Relaxed structures: Cd2SrWO6

In Cd2SrWO6, every Cd atom was replaced by Mg or Ra. Each began in the structure of Cd2SrWO6, and the atoms and the lattice relaxed within its symmetry.

Cd2SrWO6 (C2/m), relaxed in LDA (SIESTA):
{"group": "C2/m", "cell": {"a": 9.813, "b": 5.84, "c": 5.603, "beta": 123.67}, "sites": [["Cd", "4i", 0.2471, 0, 0.7082], ["O", "4i", 0.2043, 0.5, 0.8727], ["O", "8j", 0.0869, 0.2688, 0.3771], ["Sr", "2a", 0, 0, 0], ["W", "2d", 0, 0.5, 0.5]]}

Mg2SrWO6 (C2/m), relaxed in PBEsol (our DFT code):
{"group": "C2/m", "cell": {"a": 10.827, "b": 5.376, "c": 5.17, "beta": 118.26}, "sites": [["Mg", "4i", 0.2327, 0.5, 0.3358], ["O", "4i", 0.1235, 0.5, 0.9094], ["O", "8j", 0.1163, 0.2535, 0.4454], ["Sr", "2a", 0, 0, 0], ["W", "2d", 0, 0.5, 0.5]]}

Mg2SrWO6 (C2/m), relaxed in LDA (SIESTA):
{"group": "C2/m", "cell": {"a": 10.736, "b": 5.32, "c": 5.14, "beta": 117.7}, "sites": [["Mg", "4i", 0.2331, 0.5, 0.3338], ["O", "4i", 0.1232, 0.5, 0.9089], ["O", "8j", 0.1165, 0.2521, 0.4437], ["Sr", "2a", 0, 0, 0], ["W", "2d", 0, 0.5, 0.5]]}

Ra2SrWO6 (C2/m), relaxed in PBEsol (our DFT code):
{"group": "C2/m", "cell": {"a": 10.534, "b": 6.07, "c": 6.153, "beta": 125.31}, "sites": [["O", "4i", 0.2209, 0.5, 0.7752], ["O", "8j", 0.0292, 0.2754, 0.3103], ["Ra", "4i", 0.2484, 0, 0.7455], ["Sr", "2a", 0, 0, 0], ["W", "2d", 0, 0.5, 0.5]]}

Mg2SrWO6 (C2/m), held on the lattice of Cd2SrWO6, relaxed in r2SCAN (our DFT code):
{"group": "C2/m", "cell": {"a": 9.96, "b": 5.907, "c": 5.64, "beta": 123.56}, "sites": [["Mg", "4i", 0.2422, 0.5, 0.3179], ["O", "4i", 0.1758, 0.5, 0.9002], ["O", "8j", 0.1036, 0.2677, 0.4111], ["Sr", "2a", 0, 0, 0], ["W", "2d", 0, 0.5, 0.5]]}

Mg2SrWO6 (C2/m), held on the lattice of Cd2SrWO6, relaxed in PBEsol (our DFT code):
{"group": "C2/m", "cell": {"a": 9.926, "b": 5.902, "c": 5.614, "beta": 123.66}, "sites": [["Mg", "4i", 0.2427, 0.5, 0.3168], ["O", "4i", 0.1796, 0.5, 0.8998], ["O", "8j", 0.1023, 0.2672, 0.4069], ["Sr", "2a", 0, 0, 0], ["W", "2d", 0, 0.5, 0.5]]}
